Relaxed structures: ZnS

In ZnS, every Zn atom was replaced by Cu or Hg. Each began in the structure of ZnS, and the atoms and the lattice relaxed within its symmetry.

ZnS (R3m), relaxed in PBEsol (Quantum ESPRESSO):
{"group": "R3m", "cell": {"a": 3.78, "c": 46.484}, "sites": [["S", "3a", 0, 0, 0.0499], ["S", "3a", 0, 0, 0.1833], ["S", "3a", 0, 0, 0.3165], ["S", "3a", 0, 0, 0.4499], ["S", "3a", 0, 0, 0.5834], ["Zn", "3a", 0, 0, 0.1334], ["Zn", "3a", 0, 0, 0.2667], ["Zn", "3a", 0, 0, 0.4], ["Zn", "3a", 0, 0, 0.5334], ["Zn", "3a", 0, 0, 0]]}

CuS (R3m), relaxed in r2SCAN (VASP):
{"group": "R3m", "cell": {"a": 3.594, "c": 46.184}, "sites": [["Cu", "3a", 0, 0, 0.0005], ["Cu", "3a", 0, 0, 0.1342], ["Cu", "3a", 0, 0, 0.2676], ["Cu", "3a", 0, 0, 0.4008], ["Cu", "3a", 0, 0, 0.5343], ["S", "3a", 0, 0, 0.0489], ["S", "3a", 0, 0, 0.1826], ["S", "3a", 0, 0, 0.3158], ["S", "3a", 0, 0, 0.449], ["S", "3a", 0, 0, 0.5827]]}

CuS (R3m), relaxed in PBEsol (Quantum ESPRESSO):
{"group": "R3m", "cell": {"a": 3.554, "c": 45.979}, "sites": [["Cu", "3a", 0, 0, 0.4656], ["Cu", "3a", 0, 0, 0.5991], ["Cu", "3a", 0, 0, 0.7323], ["Cu", "3a", 0, 0, 0.8656], ["Cu", "3a", 0, 0, 0.9994], ["S", "3a", 0, 0, 0.4174], ["S", "3a", 0, 0, 0.5511], ["S", "3a", 0, 0, 0.6843], ["S", "3a", 0, 0, 0.8175], ["S", "3a", 0, 0, 0.9512]]}

HgS (R3m), relaxed in r2SCAN (VASP):
{"group": "R3m", "cell": {"a": 4.2, "c": 51.399}, "sites": [["Hg", "3a", 0, 0, 0.0001], ["Hg", "3a", 0, 0, 0.4667], ["Hg", "3a", 0, 0, 0.6001], ["Hg", "3a", 0, 0, 0.7334], ["Hg", "3a", 0, 0, 0.8667], ["S", "3a", 0, 0, 0.4166], ["S", "3a", 0, 0, 0.5499], ["S", "3a", 0, 0, 0.6833], ["S", "3a", 0, 0, 0.8166], ["S", "3a", 0, 0, 0.9499]]}
